Ir4Ni4Pd (I4/mmm)

This crystal was derived from Ir4Ni5 (I4/mmm) by replacing 20% of the Ni by Pd in an ordered pattern.

Structure relaxed by r2SCAN in our DFT code. Relaxed separately: the hybrid HSE06 (our DFT code) and PBEsol (our DFT code).

Computing times, on virtual CPUs of a shared AMD EPYC server
Method | k-points | One run
r2SCAN (our DFT code) | 10×10×10 | 1.9 min on 2 CPUs
r2SCAN (VASP) | 10×10×10 | not given
PBEsol (our DFT code) | 10×10×10 | 1.9 min on 1 CPU
r2SCAN+rVV10 (our DFT code) | 10×10×10 | 64 s on 2 CPUs
HSE06 (our DFT code) | 10×10×10 | 2.2 min on 16 CPUs
HSEsol (our DFT code) | 10×10×10 | 2.2 min on 16 CPUs
One run is the wall time to compute the 9-atom cell from scratch, at fixed geometry with those k-points, plus any analysis of its bands, orbitals and charges, which differs between methods.

r2SCAN tends to overstate a metal's moments. HSE06 tends to make a metal's bands too wide and its moments too large, so a GGA is often nearer to measurement. The density of states is a broadened average over interpolated bands, and can be 20% or more from the value at the Fermi level itself. The spins were started parallel, and another order may lie lower.

The crystal is tetragonal (I4/mmm). Its primitive cell in JSON:
{"lattice_angstrom": [[-3.9182, 3.9182, 1.8857], [3.9182, -3.9182, 1.8857], [3.9182, 3.9182, -1.8857]], "species": ["Pd", "Ni", "Ni", "Ni", "Ni", "Ir", "Ir", "Ir", "Ir"], "fractional": [[0.0, 0.0, 0.0], [0.0, 0.339, 0.339], [0.0, 0.661, 0.661], [0.339, 0.0, 0.339], [0.661, 0.0, 0.661], [0.3294, 0.3294, 0.6589], [0.6706, 0.6706, 0.3411], [0.3294, 0.6706, 0.0], [0.6706, 0.3294, 0.0]]}

Formation energy (eV/atom): r2SCAN gives 0.072, HSE06 gives 0.002, PBEsol gives 0.075
Spin moment per atom (μB): r2SCAN gives 0.56, HSE06 gives 0.70, PBEsol gives 0.21
Volume per atom (Å³): r2SCAN gives 12.87, HSE06 gives 13.05, PBEsol gives 12.62
Density of states within 0.4 eV of E_F (states/eV per atom): r2SCAN gives 1.07, HSE06 gives 0.53, PBEsol gives 1.48

It has no band gap in r2SCAN, and the states at the Fermi level are mainly Ir d and Ni d. It has none in HSE06 or HSEsol either.

At 0 K, the machine-learned potential PET-OMat-S finds no imaginary vibration in a supercell of 72 atoms. In r2SCAN it is unstable against its elements.